Relaxed structures: ZrTi5

Films of ZrTi5 with (10-10) faces were cut to different thicknesses. Each has the bulk's composition, and bare surfaces. Indices refer to the conventional cell of the ordered crystal (P-62m). On the hexagonal axes of the simpler crystal in which Ti and Zr aren't told apart, (10-10) is of the type {11-20}. The in-plane lattice was held at the bulk's, and all atoms relaxed.

ZrTi5 (P-62m), relaxed in r2SCAN (VASP):
{"group": "P-62m", "cell": {"a": 5.194, "c": 4.711}, "sites": [["Ti", "2c", "1/3", "2/3", 0], ["Ti", "3g", 0, 0.6471, 0.5], ["Zr", "1a", 0, 0, 0]]}

ZrTi5 (P-62m), relaxed in PBEsol (GPAW):
{"group": "P-62m", "cell": {"a": 5.125, "c": 4.656}, "sites": [["Ti", "2c", "1/3", "2/3", 0], ["Ti", "3g", 0, 0.6482, 0.5], ["Zr", "1a", 0, 0, 0]]}

The (10-10) surface of ZrTi5 (P-62m), 4.4 Å film, relaxed in r2SCAN (VASP):
6
Lattice="5.1944 0 0 0 4.7114 0 0 0 16.1283" pbc="T T F"
Ti 4.976 0 6.672
Ti 1.937 2.356 6.661
Zr 2.546 0 8.064
Ti 4.407 2.356 8.064
Ti 4.976 0 9.456
Ti 1.937 2.356 9.468

The (10-10) surface of ZrTi5 (P-62m), 4.4 Å film, relaxed in PBEsol (GPAW):
6
Lattice="5.1251 0 0 0 4.6559 0 0 0 16.1283" pbc="T T F"
Ti 4.825 0 6.686
Ti 2.012 2.328 6.662
Zr 2.343 0 8.064
Ti 4.483 2.328 8.064
Ti 4.825 0 9.442
Ti 2.012 2.328 9.466

The (10-10) surface of ZrTi5 (P-62m), 8.9 Å film, relaxed in r2SCAN (VASP):
12
Lattice="5.1944 0 0 0 4.7114 0 0 0 20.5649" pbc="T T F"
Ti 5.039 0 6.646
Ti 1.88 2.356 6.641
Zr 2.606 0 8.073
Ti 4.394 2.356 8.053
Ti 5.15 0 9.506
Ti 1.708 2.356 9.615
Ti 4.305 2.356 10.95
Ti 2.553 0 11.059
Zr 0.009 0 12.492
Ti 1.797 2.356 12.512
Ti 2.442 0 13.919
Ti 4.477 2.356 13.924

The (10-10) surface of ZrTi5 (P-62m), 8.9 Å film, relaxed in PBEsol (GPAW):
12
Lattice="5.1251 0 0 0 4.6559 0 0 0 20.5649" pbc="T T F"
Ti 4.975 0 6.684
Ti 1.85 2.328 6.692
Zr 2.555 0 8.091
Ti 4.351 2.328 8.079
Ti 5.066 0 9.515
Ti 1.704 2.328 9.624
Ti 4.267 2.328 10.941
Ti 2.503 0 11.05
Zr 5.118 0 12.474
Ti 1.788 2.328 12.486
Ti 2.412 0 13.881
Ti 4.413 2.328 13.873

The (10-10) surface of ZrTi5 (P-62m), 13.3 Å film, relaxed in r2SCAN (VASP):
18
Lattice="5.1944 0 0 0 4.7114 0 0 0 25.0016" pbc="T T F"
Ti 5.043 0 6.613
Ti 1.881 2.356 6.602
Zr 2.615 0 8.032
Ti 4.395 2.356 8.009
Ti 5.163 0 9.484
Ti 1.695 2.356 9.574
Ti 4.285 2.356 10.903
Ti 2.581 0 11.002
Zr 5.18 0 12.501
Ti 1.838 2.356 12.501
Ti 2.581 0 13.999
Ti 4.285 2.356 14.098
Ti 1.695 2.356 15.428
Ti 5.163 0 15.518
Zr 2.615 0 16.97
Ti 4.395 2.356 16.992
Ti 5.043 0 18.389
Ti 1.881 2.356 18.399

The (10-10) surface of ZrTi5 (P-62m), 13.3 Å film, relaxed in PBEsol (GPAW):
18
Lattice="5.1251 0 0 0 4.6559 0 0 0 25.0016" pbc="T T F"
Ti 4.983 0 6.678
Ti 1.844 2.328 6.682
Zr 2.566 0 8.075
Ti 4.348 2.328 8.06
Ti 5.082 0 9.518
Ti 1.687 2.328 9.61
Ti 4.242 2.328 10.928
Ti 2.539 0 11.017
Zr 5.103 0 12.501
Ti 1.815 2.328 12.501
Ti 2.539 0 13.984
Ti 4.242 2.328 14.073
Ti 1.687 2.328 15.392
Ti 5.082 0 15.483
Zr 2.566 0 16.926
Ti 4.348 2.328 16.942
Ti 4.983 0 18.323
Ti 1.844 2.328 18.32

The (10-10) surface of ZrTi5 (P-62m), 17.7 Å film, relaxed in r2SCAN (VASP):
24
Lattice="5.1944 0 0 0 4.7114 0 0 0 29.4382" pbc="T T F"
Ti 5.045 0 6.585
Ti 1.88 2.356 6.577
Zr 2.619 0 8.005
Ti 4.394 2.356 7.983
Ti 5.166 0 9.453
Ti 1.695 2.356 9.543
Ti 4.283 2.356 10.867
Ti 2.589 0 10.972
Zr 5.185 0 12.458
Ti 1.837 2.356 12.458
Ti 2.586 0 13.968
Ti 4.277 2.356 14.055
Ti 1.68 2.356 15.383
Ti 5.183 0 15.47
Zr 2.588 0 16.98
Ti 4.434 2.356 16.98
Ti 5.186 0 18.466
Ti 1.686 2.356 18.572
Ti 4.293 2.356 19.895
Ti 2.568 0 19.985
Zr 0.022 0 21.433
Ti 1.796 2.356 21.455
Ti 2.447 0 22.853
Ti 4.477 2.356 22.861

The (10-10) surface of ZrTi5 (P-62m), 17.7 Å film, relaxed in PBEsol (GPAW):
24
Lattice="5.1251 0 0 0 4.6559 0 0 0 29.4382" pbc="T T F"
Ti 4.986 0 6.667
Ti 1.835 2.328 6.676
Ti 4.345 2.328 8.049
Zr 2.571 0 8.066
Ti 5.087 0 9.508
Ti 1.686 2.328 9.598
Ti 4.239 2.328 10.916
Ti 2.549 0 11.008
Zr 5.111 0 12.482
Ti 1.811 2.328 12.481
Ti 2.547 0 13.977
Ti 4.233 2.328 14.056
Ti 1.671 2.328 15.382
Ti 5.11 0 15.461
Zr 2.549 0 16.956
Ti 4.374 2.328 16.957
Ti 5.112 0 18.43
Ti 1.676 2.328 18.522
Ti 4.248 2.328 19.84
Ti 2.525 0 19.931
Zr 0.008 0 21.372
Ti 1.782 2.328 21.389
Ti 2.423 0 22.771
Ti 4.398 2.328 22.762
